Relaxed structures: AlP

In AlP, a fraction x of the Al atoms was replaced by Ga. Every composition used one cell of 8 atoms with 4 of these sites, and the atoms and the lattice relaxed.

AlP (F-43m), relaxed in PBE+D3(BJ) (SIESTA):
{"group": "F-43m", "cell": {"a": 5.469}, "sites": [["Al", "4a", 0, 0, 0], ["P", "4d", 0.25, 0.25, 0.75]]}

Al3GaP4 (P-43m), relaxed in PBE+D3(BJ) (SIESTA):
{"group": "P-43m", "cell": {"a": 5.472}, "sites": [["Al", "3c", 0, 0.5, 0.5], ["Ga", "1a", 0, 0, 0], ["P", "4e", 0.2511, 0.2511, 0.7489]]}

AlGa3P4 (P-43m), relaxed in PBE+D3(BJ) (SIESTA):
{"group": "P-43m", "cell": {"a": 5.475}, "sites": [["Al", "1b", 0.5, 0.5, 0.5], ["Ga", "3d", 0, 0, 0.5], ["P", "4e", 0.2509, 0.2509, 0.2509]]}
